Relaxed structures: Ga2BP3

A uniaxial stress strained Ga2BP3 along [0001]. Positive strain is tensile. Indices refer to the conventional cell of the ordered crystal (P3m1). On the cubic axes of the simpler crystal in which B and Ga aren't told apart, [0001] is of the type <111>. The atoms and the rest of the lattice relaxed, so that the only stress is the imposed one.

Ga2BP3 (P3m1), -2.4% uniaxial strain along [0001], relaxed in r2SCAN (VASP):
{"group": "P3m1", "cell": {"a": 3.665, "c": 8.814}, "sites": [["B", "1b", "1/3", "2/3", 0.328], ["Ga", "1a", 0, 0, 0.0121], ["Ga", "1c", "2/3", "1/3", 0.6561], ["P", "1a", 0, 0, 0.7516], ["P", "1b", "1/3", "2/3", 0.1082], ["P", "1c", "2/3", "1/3", 0.394]]}

Ga2BP3 (P3m1), -2.4% uniaxial strain along [0001], relaxed in PBEsol (Quantum ESPRESSO):
{"group": "P3m1", "cell": {"a": 3.649, "c": 8.801}, "sites": [["B", "1b", "1/3", "2/3", 0.329], ["Ga", "1a", 0, 0, 0.012], ["Ga", "1c", "2/3", "1/3", 0.6551], ["P", "1a", 0, 0, 0.7517], ["P", "1b", "1/3", "2/3", 0.1092], ["P", "1c", "2/3", "1/3", 0.3929]]}

Ga2BP3 (P3m1), -1.2% uniaxial strain along [0001], relaxed in r2SCAN (VASP):
{"group": "P3m1", "cell": {"a": 3.656, "c": 8.922}, "sites": [["B", "1b", "1/3", "2/3", 0.3274], ["Ga", "1a", 0, 0, 0.0116], ["Ga", "1c", "2/3", "1/3", 0.6552], ["P", "1a", 0, 0, 0.7524], ["P", "1b", "1/3", "2/3", 0.1091], ["P", "1c", "2/3", "1/3", 0.3943]]}

Ga2BP3 (P3m1), -1.2% uniaxial strain along [0001], relaxed in PBEsol (Quantum ESPRESSO):
{"group": "P3m1", "cell": {"a": 3.638, "c": 8.909}, "sites": [["B", "1b", "1/3", "2/3", 0.3284], ["Ga", "1a", 0, 0, 0.0115], ["Ga", "1c", "2/3", "1/3", 0.6542], ["P", "1a", 0, 0, 0.7526], ["P", "1b", "1/3", "2/3", 0.1101], ["P", "1c", "2/3", "1/3", 0.3933]]}

Ga2BP3 (P3m1), +1.2% uniaxial strain along [0001], relaxed in r2SCAN (VASP):
{"group": "P3m1", "cell": {"a": 3.639, "c": 9.139}, "sites": [["B", "1b", "1/3", "2/3", 0.3264], ["Ga", "1a", 0, 0, 0.0108], ["Ga", "1c", "2/3", "1/3", 0.6539], ["P", "1a", 0, 0, 0.7537], ["P", "1b", "1/3", "2/3", 0.1106], ["P", "1c", "2/3", "1/3", 0.3946]]}

Ga2BP3 (P3m1), +1.2% uniaxial strain along [0001], relaxed in PBEsol (Quantum ESPRESSO):
{"group": "P3m1", "cell": {"a": 3.621, "c": 9.125}, "sites": [["B", "1b", "1/3", "2/3", 0.3273], ["Ga", "1a", 0, 0, 0.0106], ["Ga", "1c", "2/3", "1/3", 0.6528], ["P", "1a", 0, 0, 0.754], ["P", "1b", "1/3", "2/3", 0.1117], ["P", "1c", "2/3", "1/3", 0.3937]]}

Ga2BP3 (P3m1), +2.4% uniaxial strain along [0001], relaxed in r2SCAN (VASP):
{"group": "P3m1", "cell": {"a": 3.632, "c": 9.247}, "sites": [["B", "1b", "1/3", "2/3", 0.3259], ["Ga", "1a", 0, 0, 0.0106], ["Ga", "1c", "2/3", "1/3", 0.6533], ["P", "1a", 0, 0, 0.7543], ["P", "1b", "1/3", "2/3", 0.1113], ["P", "1c", "2/3", "1/3", 0.3947]]}

Ga2BP3 (P3m1), +2.4% uniaxial strain along [0001], relaxed in PBEsol (Quantum ESPRESSO):
{"group": "P3m1", "cell": {"a": 3.613, "c": 9.233}, "sites": [["B", "1b", "1/3", "2/3", 0.3267], ["Ga", "1a", 0, 0, 0.0103], ["Ga", "1c", "2/3", "1/3", 0.6522], ["P", "1a", 0, 0, 0.7546], ["P", "1b", "1/3", "2/3", 0.1124], ["P", "1c", "2/3", "1/3", 0.3938]]}

Ga2BP3 (P3m1), +2.4% uniaxial strain along [0001], other dimensions held, relaxed in r2SCAN (VASP):
{"group": "P3m1", "cell": {"a": 3.647, "c": 9.247}, "sites": [["B", "1b", "1/3", "2/3", 0.3257], ["Ga", "1a", 0, 0, 0.0108], ["Ga", "1c", "2/3", "1/3", 0.6538], ["P", "1a", 0, 0, 0.7541], ["P", "1b", "1/3", "2/3", 0.111], ["P", "1c", "2/3", "1/3", 0.3947]]}

Ga2BP3 (P3m1), +2.4% uniaxial strain along [0001], other dimensions held, relaxed in PBEsol (Quantum ESPRESSO):
{"group": "P3m1", "cell": {"a": 3.629, "c": 9.233}, "sites": [["B", "1b", "1/3", "2/3", 0.3266], ["Ga", "1a", 0, 0, 0.0106], ["Ga", "1c", "2/3", "1/3", 0.6526], ["P", "1a", 0, 0, 0.7544], ["P", "1b", "1/3", "2/3", 0.1121], ["P", "1c", "2/3", "1/3", 0.3937]]}
